Relaxed structures: Nb4O5

In Nb4O5, one O atom in 20 (site 1 of 2) was replaced by N, F or Se. All runs used one cell of 36 atoms, in which the atoms and the lattice relaxed.

Nb4O5 (P42/nmc), relaxed in HSE12:
{"group": "P4_2/nmc", "origin": 2, "cell": {"a": 6.625, "c": 4.765}, "sites": [["Nb", "8g", 0.046, 0.25, 0.5442], ["O", "2a", 0.25, 0.75, 0.25], ["O", "8f", 0.0356, 0.5356, 0.75]]}

N substituting for O (site 1 of 2) in Nb4O5 (P42/nmc), 1 in 20, relaxed in r2SCAN:
{"group": "I-42m", "cell": {"a": 9.413, "c": 9.614}, "sites": [["N", "2b", 0, 0, 0.5], ["Nb", "8i", 0.1434, 0.1434, 0.5989], ["Nb", "8i", 0.1478, 0.1478, 0.1022], ["Nb", "16j", 0.1478, 0.3522, 0.3522], ["O", "2a", 0, 0, 0], ["O", "4d", 0, 0.5, 0.25], ["O", "8f", 0, 0.2865, 0], ["O", "8g", 0, 0.2902, 0.5], ["O", "16j", 0.0001, 0.2132, 0.75]]}

N substituting for O (site 1 of 2) in Nb4O5 (P42/nmc), 1 in 20, relaxed in PBEsol:
{"group": "I-42m", "cell": {"a": 9.358, "c": 9.554}, "sites": [["N", "2b", 0, 0, 0.5], ["Nb", "8i", 0.1434, 0.1434, 0.5981], ["Nb", "8i", 0.1478, 0.1478, 0.1013], ["Nb", "16j", 0.1476, 0.3523, 0.3513], ["O", "2a", 0, 0, 0], ["O", "4d", 0, 0.5, 0.25], ["O", "8f", 0, 0.2871, 0], ["O", "8g", 0, 0.2909, 0.5], ["O", "16j", 0.0001, 0.2128, 0.7501]]}

N substituting for O (site 1 of 2) in Nb4O5 (P42/nmc), 1 in 20, relaxed in HSE06:
{"group": "I-42m", "cell": {"a": 9.375, "c": 9.54}, "sites": [["N", "2b", 0, 0, 0.5], ["Nb", "8i", 0.1435, 0.1435, 0.5989], ["Nb", "8i", 0.1479, 0.1479, 0.1024], ["Nb", "16j", 0.148, 0.352, 0.3522], ["O", "2a", 0, 0, 0], ["O", "4d", 0, 0.5, 0.25], ["O", "8f", 0, 0.2858, 0], ["O", "8g", 0, 0.2894, 0.5], ["O", "16j", 0, 0.2135, 0.7499]]}

N substituting for O (site 1 of 2) in Nb4O5 (P42/nmc), 1 in 20, relaxed in HSE12:
{"group": "I-42m", "cell": {"a": 9.364, "c": 9.52}, "sites": [["N", "2b", 0, 0, 0.5], ["Nb", "8i", 0.1436, 0.1436, 0.599], ["Nb", "8i", 0.1478, 0.1478, 0.1027], ["Nb", "16j", 0.1481, 0.3519, 0.8524], ["O", "2a", 0, 0, 0], ["O", "4d", 0, 0.5, 0.25], ["O", "8f", 0, 0.2855, 0], ["O", "8g", 0, 0.2891, 0.5], ["O", "16j", 0, 0.2136, 0.7499]]}

F substituting for O (site 1 of 2) in Nb4O5 (P42/nmc), 1 in 20, relaxed in r2SCAN:
{"group": "I-42m", "cell": {"a": 9.431, "c": 9.669}, "sites": [["F", "2b", 0, 0, 0.5], ["Nb", "8i", 0.1472, 0.1472, 0.104], ["Nb", "8i", 0.154, 0.154, 0.6075], ["Nb", "16j", 0.1475, 0.3522, 0.3533], ["O", "2a", 0, 0, 0], ["O", "4d", 0, 0.5, 0.25], ["O", "8f", 0, 0.2866, 0], ["O", "8g", 0, 0.2826, 0.5], ["O", "16j", 0.0008, 0.2151, 0.7498]]}

F substituting for O (site 1 of 2) in Nb4O5 (P42/nmc), 1 in 20, relaxed in PBEsol:
{"group": "I-42m", "cell": {"a": 9.383, "c": 9.599}, "sites": [["F", "2b", 0, 0, 0.5], ["Nb", "8i", 0.147, 0.147, 0.1032], ["Nb", "8i", 0.1538, 0.1538, 0.6067], ["Nb", "16j", 0.1474, 0.3522, 0.3526], ["O", "2a", 0, 0, 0], ["O", "4d", 0, 0.5, 0.25], ["O", "8f", 0, 0.2866, 0], ["O", "8g", 0, 0.2826, 0.5], ["O", "16j", 0.0009, 0.2146, 0.7498]]}

F substituting for O (site 1 of 2) in Nb4O5 (P42/nmc), 1 in 20, relaxed in HSE06:
{"group": "I-42m", "cell": {"a": 9.393, "c": 9.597}, "sites": [["F", "2b", 0, 0, 0.5], ["Nb", "8i", 0.1475, 0.1475, 0.104], ["Nb", "8i", 0.1542, 0.1542, 0.6076], ["Nb", "16j", 0.1476, 0.3521, 0.3532], ["O", "2a", 0, 0, 0], ["O", "4d", 0, 0.5, 0.25], ["O", "8f", 0, 0.2865, 0], ["O", "8g", 0, 0.2826, 0.5], ["O", "16j", 0.0009, 0.2157, 0.7499]]}

F substituting for O (site 1 of 2) in Nb4O5 (P42/nmc), 1 in 20, relaxed in HSE12:
{"group": "I-42m", "cell": {"a": 9.38, "c": 9.579}, "sites": [["F", "2b", 0, 0, 0.5], ["Nb", "8i", 0.1476, 0.1476, 0.104], ["Nb", "8i", 0.1543, 0.1543, 0.6077], ["Nb", "16j", 0.1476, 0.3521, 0.3532], ["O", "2a", 0, 0, 0], ["O", "4d", 0, 0.5, 0.25], ["O", "8f", 0, 0.2867, 0], ["O", "8g", 0, 0.2826, 0.5], ["O", "16j", 0.0009, 0.2159, 0.7499]]}

Se substituting for O (site 1 of 2) in Nb4O5 (P42/nmc), 1 in 20, relaxed in r2SCAN:
{"group": "I-42m", "cell": {"a": 9.565, "c": 9.659}, "sites": [["Nb", "8i", 0.1435, 0.1435, 0.1075], ["Nb", "8i", 0.1615, 0.1615, 0.6117], ["Nb", "16j", 0.1462, 0.3537, 0.8551], ["O", "2a", 0, 0, 0], ["O", "4d", 0, 0.5, 0.25], ["O", "8f", 0, 0.281, 0], ["O", "8g", 0, 0.2991, 0.5], ["O", "16j", 0.003, 0.2193, 0.7486], ["Se", "2b", 0, 0, 0.5]]}

Se substituting for O (site 1 of 2) in Nb4O5 (P42/nmc), 1 in 20, relaxed in PBEsol:
{"group": "I-42m", "cell": {"a": 9.506, "c": 9.595}, "sites": [["Nb", "8i", 0.1435, 0.1435, 0.1064], ["Nb", "8i", 0.1613, 0.1613, 0.6106], ["Nb", "16j", 0.1463, 0.3535, 0.3543], ["O", "2a", 0, 0, 0], ["O", "4d", 0, 0.5, 0.25], ["O", "8f", 0, 0.2817, 0], ["O", "8g", 0, 0.2978, 0.5], ["O", "16j", 0.0031, 0.2186, 0.7486], ["Se", "2b", 0, 0, 0.5]]}

Se substituting for O (site 1 of 2) in Nb4O5 (P42/nmc), 1 in 20, relaxed in HSE06:
{"group": "I-42m", "cell": {"a": 9.531, "c": 9.575}, "sites": [["Nb", "8i", 0.1436, 0.1436, 0.1077], ["Nb", "8i", 0.1615, 0.1615, 0.612], ["Nb", "16j", 0.1463, 0.3535, 0.3552], ["O", "2a", 0, 0, 0], ["O", "4d", 0, 0.5, 0.25], ["O", "8f", 0, 0.2808, 0], ["O", "8g", 0, 0.2985, 0.5], ["O", "16j", 0.0031, 0.2201, 0.7487], ["Se", "2b", 0, 0, 0.5]]}

Se substituting for O (site 1 of 2) in Nb4O5 (P42/nmc), 1 in 20, relaxed in HSE12:
{"group": "I-42m", "cell": {"a": 9.521, "c": 9.552}, "sites": [["Nb", "8i", 0.1437, 0.1437, 0.1079], ["Nb", "8i", 0.1616, 0.1616, 0.6124], ["Nb", "16j", 0.1462, 0.3536, 0.3553], ["O", "2a", 0, 0, 0], ["O", "4d", 0, 0.5, 0.25], ["O", "8f", 0, 0.281, 0], ["O", "8g", 0, 0.2987, 0.5], ["O", "16j", 0.0031, 0.2205, 0.7488], ["Se", "2b", 0, 0, 0.5]]}
